Relaxed structures: In2PAs

A uniaxial stress strained In2PAs along [11-20]. Positive strain is tensile. Indices refer to the conventional cell of the ordered crystal (R3m). On the cubic axes of the simpler crystal in which P and As aren't told apart, [11-20] is of the type <110>. The atoms and the rest of the lattice relaxed, so that the only stress is the imposed one.

In2PAs (R3m), relaxed in PBEsol (VASP):
{"group": "R3m", "cell": {"a": 4.231, "c": 41.476}, "sites": [["As", "3a", 0, 0, 0.1866], ["As", "3a", 0, 0, 0.9388], ["In", "3a", 0, 0, 0.0023], ["In", "3a", 0, 0, 0.25], ["In", "3a", 0, 0, 0.4976], ["In", "3a", 0, 0, 0.75], ["P", "3a", 0, 0, 0.4362], ["P", "3a", 0, 0, 0.6885]]}

In2PAs (R3m), relaxed in LAK (VASP):
{"group": "R3m", "cell": {"a": 4.307, "c": 42.288}, "sites": [["As", "3a", 0, 0, 0.0611], ["As", "3a", 0, 0, 0.8134], ["In", "3a", 0, 0, 0.2501], ["In", "3a", 0, 0, 0.5024], ["In", "3a", 0, 0, 0.7501], ["In", "3a", 0, 0, 0.9977], ["P", "3a", 0, 0, 0.3114], ["P", "3a", 0, 0, 0.5637]]}

In2PAs (R3m), +1% uniaxial strain along [11-20], relaxed in PBEsol (VASP):
{"group": "Cm", "cell": {"a": 7.301, "b": 4.274, "c": 14.025, "beta": 100.29}, "sites": [["As", "2a", 0.1856, 0, 0.5595], ["As", "2a", 0.4382, 0.5, 0.8163], ["In", "2a", 0.0031, 0, 0.0072], ["In", "2a", 0.2506, 0.5, 0.2503], ["In", "2a", 0.2507, 0, 0.7501], ["In", "2a", 0.4981, 0, 0.4931], ["P", "2a", 0.1881, 0.5, 0.0652], ["P", "2a", 0.4355, 0, 0.3084]]}

In2PAs (R3m), +1% uniaxial strain along [11-20], relaxed in LAK (VASP):
{"group": "Cm", "cell": {"a": 7.436, "b": 4.35, "c": 14.295, "beta": 100.16}, "sites": [["As", "2a", 0.1855, 0, 0.5594], ["As", "2a", 0.4381, 0.5, 0.8165], ["In", "2a", 0.0035, 0, 0.0072], ["In", "2a", 0.2504, 0.5, 0.2498], ["In", "2a", 0.2505, 0, 0.75], ["In", "2a", 0.4979, 0, 0.4929], ["P", "2a", 0.1884, 0.5, 0.0656], ["P", "2a", 0.4356, 0, 0.3086]]}

In2PAs (R3m), +2% uniaxial strain along [11-20], relaxed in PBEsol (VASP):
{"group": "Cm", "cell": {"a": 7.273, "b": 4.316, "c": 14.009, "beta": 100.57}, "sites": [["As", "2a", 0.1849, 0, 0.5593], ["As", "2a", 0.4376, 0.5, 0.816], ["In", "2a", 0.0038, 0, 0.0074], ["In", "2a", 0.251, 0.5, 0.2505], ["In", "2a", 0.2515, 0, 0.7503], ["In", "2a", 0.4987, 0, 0.4933], ["P", "2a", 0.1875, 0.5, 0.065], ["P", "2a", 0.4349, 0, 0.3082]]}

In2PAs (R3m), +2% uniaxial strain along [11-20], relaxed in LAK (VASP):
{"group": "Cm", "cell": {"a": 7.416, "b": 4.393, "c": 14.277, "beta": 100.38}, "sites": [["As", "2a", 0.1855, 0, 0.5592], ["As", "2a", 0.4373, 0.5, 0.8163], ["In", "2a", 0.004, 0, 0.0075], ["In", "2a", 0.2505, 0.5, 0.25], ["In", "2a", 0.2509, 0, 0.7502], ["In", "2a", 0.4991, 0, 0.493], ["P", "2a", 0.1879, 0.5, 0.0655], ["P", "2a", 0.4348, 0, 0.3084]]}

In2PAs (R3m), +3% uniaxial strain along [11-20], relaxed in PBEsol (VASP):
{"group": "Cm", "cell": {"a": 7.246, "b": 4.358, "c": 13.994, "beta": 100.85}, "sites": [["As", "2a", 0.1843, 0, 0.559], ["As", "2a", 0.4371, 0.5, 0.8158], ["In", "2a", 0.0043, 0, 0.0076], ["In", "2a", 0.2515, 0.5, 0.2506], ["In", "2a", 0.2523, 0, 0.7505], ["In", "2a", 0.4993, 0, 0.4936], ["P", "2a", 0.1869, 0.5, 0.0648], ["P", "2a", 0.4342, 0, 0.308]]}

In2PAs (R3m), +3% uniaxial strain along [11-20], relaxed in LAK (VASP):
{"group": "Cm", "cell": {"a": 7.393, "b": 4.436, "c": 14.259, "beta": 100.64}, "sites": [["As", "2a", 0.1846, 0, 0.5589], ["As", "2a", 0.4375, 0.5, 0.8161], ["In", "2a", 0.0041, 0, 0.0078], ["In", "2a", 0.2509, 0.5, 0.2502], ["In", "2a", 0.2523, 0, 0.7504], ["In", "2a", 0.4993, 0, 0.4932], ["P", "2a", 0.1871, 0.5, 0.0653], ["P", "2a", 0.4342, 0, 0.3081]]}

In2PAs (R3m), +3% uniaxial strain along [11-20], other dimensions held, relaxed in PBEsol (VASP):
{"group": "Cm", "cell": {"a": 7.329, "b": 4.358, "c": 14.04, "beta": 100.02}, "sites": [["As", "2a", 0.0629, 0, 0.1843], ["As", "2a", 0.3159, 0.5, 0.441], ["In", "2a", 0.001, 0.5, 0.5064], ["In", "2a", 0.2479, 0.5, 0.2495], ["In", "2a", 0.2486, 0, 0.7494], ["In", "2a", 0.4956, 0.5, 0.9925], ["P", "2a", 0.0656, 0.5, 0.6918], ["P", "2a", 0.3126, 0, 0.9351]]}

In2PAs (R3m), +3% uniaxial strain along [11-20], other dimensions held, relaxed in LAK (VASP):
{"group": "Cm", "cell": {"a": 7.459, "b": 4.436, "c": 14.319, "beta": 100.0}, "sites": [["As", "2a", 0.0624, 0, 0.1839], ["As", "2a", 0.3151, 0.5, 0.441], ["In", "2a", 0.0006, 0.5, 0.5068], ["In", "2a", 0.2478, 0.5, 0.2498], ["In", "2a", 0.2483, 0, 0.7499], ["In", "2a", 0.4972, 0.5, 0.9924], ["P", "2a", 0.0648, 0.5, 0.6916], ["P", "2a", 0.3136, 0, 0.9346]]}
